Relaxed structures: Mo3ReS5Se3

In Mo3ReS5Se3, every Mo atom was replaced by Ti or W. Each began in the structure of Mo3ReS5Se3, and the atoms and the lattice relaxed within its symmetry.

Ti3ReS5Se3 (P3m1), held on the lattice of Mo3ReS5Se3, spin-polarized, relaxed in PBE+D3(BJ):
{"group": "P3m1", "cell": {"a": 3.211, "c": 24.429}, "sites": [["Re", "1a", 0, 0, 0.1287], ["S", "1a", 0, 0, 0.3046], ["S", "1a", 0, 0, 0.4297], ["S", "1a", 0, 0, 0.8169], ["S", "1c", "2/3", "1/3", 0.067], ["S", "1c", "2/3", "1/3", 0.1905], ["Se", "1a", 0, 0, 0.9481], ["Se", "1c", "2/3", "1/3", 0.5537], ["Se", "1c", "2/3", "1/3", 0.693], ["Ti", "1a", 0, 0, 0.6232], ["Ti", "1c", "2/3", "1/3", 0.3678], ["Ti", "1c", "2/3", "1/3", 0.877]]}
